Relaxed structures: Sn3GeSe8

In Sn3GeSe8, one Sn atom in 9 (site 1 of 2) was replaced by V, Ga or Bi. All runs used one cell of 36 atoms, in which the atoms and the lattice relaxed.

Sn3GeSe8 (P-3m1), relaxed in PBE+D3(BJ) (GPAW):
{"group": "P-3m1", "cell": {"a": 3.782, "c": 23.784}, "sites": [["Ge", "1b", 0, 0, 0.5], ["Se", "2d", "1/3", "2/3", 0.0677], ["Se", "2d", "1/3", "2/3", 0.3236], ["Se", "2d", "1/3", "2/3", 0.5614], ["Se", "2d", "1/3", "2/3", 0.8119], ["Sn", "1a", 0, 0, 0], ["Sn", "2c", 0, 0, 0.2558]]}

V substituting for Sn (site 1 of 2) in Sn3GeSe8 (P-3m1), 1 in 9, spin-polarized, relaxed in PBE+D3(BJ) (GPAW):
{"group": "P31m", "cell": {"a": 6.552, "c": 23.141}, "sites": [["Ge", "1a", 0, 0, 0.493], ["Ge", "2b", "1/3", "2/3", 0.4933], ["Se", "3c", 0, 0.3035, 0.1942], ["Se", "3c", 0, 0.3316, 0.9352], ["Se", "3c", 0, 0.3335, 0.6731], ["Se", "3c", 0, 0.3347, 0.4301], ["Se", "3c", 0, 0.6647, 0.0745], ["Se", "3c", 0, 0.667, 0.8125], ["Se", "3c", 0, 0.6674, 0.5561], ["Se", "3c", 0, 0.6902, 0.3245], ["Sn", "1a", 0, 0, 0.0057], ["Sn", "1a", 0, 0, 0.7428], ["Sn", "2b", "1/3", "2/3", 0.0045], ["Sn", "2b", "1/3", "2/3", 0.2558], ["Sn", "2b", "1/3", "2/3", 0.7429], ["V", "1a", 0, 0, 0.2646]]}

Ga substituting for Sn (site 1 of 2) in Sn3GeSe8 (P-3m1), 1 in 9, relaxed in PBE+D3(BJ) (GPAW):
{"group": "P31m", "cell": {"a": 6.572, "c": 23.031}, "sites": [["Ga", "1a", 0, 0, 0.261], ["Ge", "1a", 0, 0, 0.4905], ["Ge", "2b", "1/3", "2/3", 0.4912], ["Se", "3c", 0, 0.3216, 0.1957], ["Se", "3c", 0, 0.333, 0.9348], ["Se", "3c", 0, 0.3333, 0.6722], ["Se", "3c", 0, 0.3342, 0.4279], ["Se", "3c", 0, 0.6661, 0.0744], ["Se", "3c", 0, 0.6667, 0.8119], ["Se", "3c", 0, 0.6669, 0.5538], ["Se", "3c", 0, 0.6785, 0.3298], ["Sn", "1a", 0, 0, 0.005], ["Sn", "1a", 0, 0, 0.7422], ["Sn", "2b", "1/3", "2/3", 0.0046], ["Sn", "2b", "1/3", "2/3", 0.2618], ["Sn", "2b", "1/3", "2/3", 0.7422]]}

Bi substituting for Sn (site 1 of 2) in Sn3GeSe8 (P-3m1), 1 in 9, relaxed in PBE+D3(BJ) (GPAW):
{"group": "P31m", "cell": {"a": 6.604, "c": 23.335}, "sites": [["Bi", "1a", 0, 0, 0.2543], ["Ge", "1a", 0, 0, 0.4998], ["Ge", "2b", "1/3", "2/3", 0.5001], ["Se", "3c", 0, 0.3343, 0.6726], ["Se", "3c", 0, 0.3351, 0.438], ["Se", "3c", 0, 0.3366, 0.9304], ["Se", "3c", 0, 0.3635, 0.1887], ["Se", "3c", 0, 0.6602, 0.3307], ["Se", "3c", 0, 0.6665, 0.5621], ["Se", "3c", 0, 0.6675, 0.81], ["Se", "3c", 0, 0.6706, 0.0677], ["Sn", "1a", 0, 0, 0.7411], ["Sn", "1a", 0, 0, 0.9977], ["Sn", "2b", "1/3", "2/3", 0.2615], ["Sn", "2b", "1/3", "2/3", 0.7417], ["Sn", "2b", "1/3", "2/3", 0.9998]]}
